Crystal record: BaEuIrZn6 (P3m1)

BaEuIrZn6 was built from Ca2IrZn6 (P-3m1) by replacing 50% of the Ca by Ba in an ordered pattern, then replacing Ca by Eu.

Our DFT code relaxed the cell in PBEsol, with our DFT code's soft PAW datasets, plane waves to 420 eV, Gaussian smearing of 0.1 eV. That geometry also served for LDA+U (VASP; U = 6 eV on Eu f). A copy was also relaxed with the hybrid HSE06 (our DFT code).

Computing times, on virtual CPUs of a shared AMD EPYC server
Method | k-points | One run
PBEsol (our DFT code) | 6×6×5 | 80 s on 1 CPU
LDA+U (VASP) | 6×6×5 | not given
r2SCAN (our DFT code) | 6×6×5 | 91 s on 1 CPU
r2SCAN+SOC (VASP) | 6×6×5 | not given
HISS (our DFT code) | 6×6×5 | 86 s on 12 CPUs
HSE06 (our DFT code) | 6×6×5 | 91 s on 12 CPUs
One run is the wall time to compute the 9-atom cell from scratch, at fixed geometry with those k-points, plus any analysis of its bands, orbitals and charges, which differs between methods.

PBEsol: Without U the 4f levels lie too near the Fermi level. HSE06: An open 4f shell can settle in one of several states, which need not be the lowest. LDA+U: An open 4f shell can settle in one of several states. HSE06 tends to make a metal's bands too wide and its moments too large, so a GGA is often nearer to measurement. The density of states is a broadened average over interpolated bands, and can be 20% or more from the value at the Fermi level itself. Bulk BaEuIrZn6 was computed with parallel spins. At its relaxed geometry under PBEsol, the lower of two antiparallel starts ends within 15 meV per magnetic atom, so the true order is left open.

data_BaEuIrZn6
_symmetry_space_group_name_H-M 'P3m1'
_symmetry_Int_Tables_number 156
_cell_length_a 5.799
_cell_length_b 5.799
_cell_length_c 5.921
_cell_angle_alpha 90
_cell_angle_beta 90
_cell_angle_gamma 120
loop_
_atom_site_label
_atom_site_fract_x
_atom_site_fract_y
_atom_site_fract_z
Ba1 0.3333 0.6667 0.1399
Eu1 0.6667 0.3333 0.8455
Zn1 0.1643 0.3287 0.6674
Zn2 0.3484 0.1742 0.3351
Ir1 0 0 0.007

At 0 K, r2SCAN in our DFT code finds no imaginary vibration at the zone centre, though the machine-learned potential PET-OMat-S finds a vibration that is very soft or unstable.

Property | PBEsol | HSE06 | LDA+U
Formation energy (eV/atom) | −0.201 | −0.203 | n/a
Spin moment per atom (μB) | 0.77 | 0.81 | 0.79
Volume per atom (Å³) | 19.16 | 21.29 | n/a
Density of states at E_F (states/eV per atom) | 0.68 | 0.41 | 0.50

It has no band gap in PBEsol. It has none in HISS or HSE06 either.